Magnetic moments of Er2Cr3Cu (Cmmm)

The starting structure is that of Ce2RhSi3 (P6/mmm), with Ce replaced by Er, Si replaced by Cr, and Rh replaced by Cu.

VASP relaxed the atoms and the lattice in PBE, with PBE PAW potentials (Cr_pv, Cu, Er_3), a 520 eV cutoff, Gaussian smearing of 0.1 eV and 4×4×4 k-points along the computed cell's own vectors. The spins are collinear and spin–orbit coupling is left out, so no moment has an orbital part. An atom's moment is the part within a sphere round it, so the atoms' moments needn't add up to the cell's. In a test, such moments on V to Ni lay typically 0.2 to 0.4 μB from measured ordered moments. In a test, a search of spin orders like the one below ended with antiparallel spins for three in four known antiferromagnets, and with parallel ones for seven in eight ferromagnets.

Computing times, on virtual CPUs of a shared Intel Xeon server
Method | k-points | Work | Runs | Total CPU time
PBE (VASP) | 4×4×4 | 1 cell of 24 atoms, relaxed | 15 | 19 h
A total includes any relaxation, mostly from another method's geometry, and further runs for band edges, spin states, other properties or references, whose cells and meshes can differ.

A machine-learned potential finds that the relaxed structure, once disturbed, distorts and gains about 98 meV per atom or more. The relaxed crystal lies within 0.1 Å of the higher symmetry P6/mmm. In a test of crystals so near a higher symmetry, about one in twenty had stopped over 1 meV per atom short of its minimum. The 4f electrons of Er are frozen in the core, as in Er³⁺, so no computed moment includes theirs. By Hund's rules the free ion has 9 μB, from spin and orbit together, and a crystal's field can lower that. The PBE formation energy is against the pure elements, each relaxed by the same method, and has no fitted corrections. In a test on known compounds, such values lay typically 0.05 eV per atom from measured enthalpies, and over 0.18 in one case of ten.

The crystal is orthorhombic (Cmmm). Its 24-atom cell in fractional coordinates:
a, b, c = 7.166, 8.633, 9.318 Å; α, β, γ = 117.6°, 112.62°, 90°
Cr 0.5802 0.838 0.1605
Cr 0.8375 0.8375 0.675
Cr 0.5802 0.3225 0.1605
Cr 0.9198 0.6775 0.8395
Cr 0.6625 0.1625 0.325
Cr 0.9198 0.162 0.8395
Cr 0.0802 0.838 0.1605
Cr 0.3375 0.8375 0.675
Cr 0.0802 0.3225 0.1605
Cr 0.4198 0.6775 0.8395
Cr 0.1625 0.1625 0.325
Cr 0.4198 0.162 0.8395
Cu 0.6664 0.6664 0.3328
Cu 0.8336 0.3336 0.6672
Cu 0.1664 0.6664 0.3328
Cu 0.3336 0.3336 0.6672
Er 0.25 0 0
Er 0 0.5 0.5
Er 0.25 0.5 0
Er 0 0 0.5
Er 0.75 0 0
Er 0.5 0.5 0.5
Er 0.75 0.5 0
Er 0.5 0 0.5

Spin moments in μB, without the 4f electrons of Er, in the same order of atoms:
PBE: 2.74 −2.82 2.74 2.74 −2.82 2.74 −2.74 2.82 −2.74 −2.74 2.82 −2.74 0.02 0.02 −0.02 −0.02 0.00 0.00 0.00 0.00 0.00 0.00 0.00 0.00

Net spin moment of the 24-atom cell, without the 4f electrons of Er: PBE gives 0.00 μB
Formation energy: PBE gives 0.294 eV/atom
Volume: PBE gives 19.18 Å³ per atom

In PBE the state given has antiparallel spins that cancel, and no gap or one of under 0.1 eV. Its spins started with sizes of 3 μB on Cr. The cell was doubled to hold this order. The crystal was first relaxed from a start with parallel spins, and two other patterns of signs were then tried at that geometry. The lower lay 101 meV per atom of Cr below the first state, so it was relaxed in its turn and is the one given. The first had no atom with a moment of 0.1 μB or more, with a net moment of 0.01 μB for this cell. An order that wasn't tried may lie lower. The relaxation kept the symmetry of the atoms and their starting spins. Any distortions of under 0.02 Å were then averaged out. The crystal started in the space group P6/mmm and ended in Cmmm. That change may belong to this one state at 0 K, and need not be seen in a sample.

As the formation energy is positive, the crystal is unstable against its elements in this method.